Crystal record: LuPd5Al4 (P4/mmm)

This crystal was built from ScPd5Al4 (P4/mmm) by replacing Sc by Lu.

How was it computed?
The geometry is from r2SCAN (500 eV cutoff) under symmetry constraints. Values from the hybrid HSE06 and PBEsol follow a separate relaxation.

Computing times, on virtual CPUs of a shared AMD EPYC server
Method | k-points | One run
r2SCAN | 11×11×2 | 60 s on 1 CPU
PBEsol | 11×11×2 | 29 s on 1 CPU
r2SCAN+SOC | 11×11×2 | 67 s on 2 CPUs
HSE03 | 10×10×2 | 50 s on 6 CPUs
HSE06 | 10×10×2 | 38 s on 6 CPUs
One run is the wall time to compute the 10-atom cell from scratch, at fixed geometry with those k-points, plus any analysis of its bands, orbitals and charges, which differs between methods.

r2SCAN: This metal's shear constants change too much with the k-mesh or smearing to give. HSE06 tends to make a metal's bands too wide and its moments too large, so a GGA is often nearer to measurement. The density of states is a broadened average over interpolated bands, and can be 20% or more from the value at the Fermi level itself.

Where are the atoms?
The crystal is tetragonal (P4/mmm). Its primitive cell in JSON:
{"lattice_angstrom": [[3.0969, 0.0, 0.0], [0.0, 3.0969, 0.0], [0.0, 0.0, 15.881]], "species": ["Al", "Al", "Al", "Al", "Lu", "Pd", "Pd", "Pd", "Pd", "Pd"], "fractional": [[0.0, 0.0, 0.2173], [0.0, 0.0, 0.7827], [0.0, 0.0, 0.4067], [0.0, 0.0, 0.5933], [0.0, 0.0, 0.0], [0.5, 0.5, 0.5], [0.5, 0.5, 0.1274], [0.5, 0.5, 0.8726], [0.5, 0.5, 0.3138], [0.5, 0.5, 0.6862]]}

What does the calculation predict?
Formation energy (eV/atom): r2SCAN gives −0.893, HSE06 gives −1.025, PBEsol gives −0.886
Volume per atom (Å³): r2SCAN gives 15.23, HSE06 gives 15.31, PBEsol gives 15.05
Bulk modulus (GPa): r2SCAN gives 152, PBEsol gives 153
Density of states at E_F (states/eV per atom): r2SCAN gives 0.36, HSE06 gives 0.32, PBEsol gives 0.38

It has no band gap in r2SCAN. It has none in HSE03 or HSE06 either. With 15×15×3 k-points in place of 11×11×2, r2SCAN gives a density of states at E_F of 0.40 states/eV per atom.

What is known of its stability?
At 0 K, PBEsol finds no imaginary vibration at the zone centre.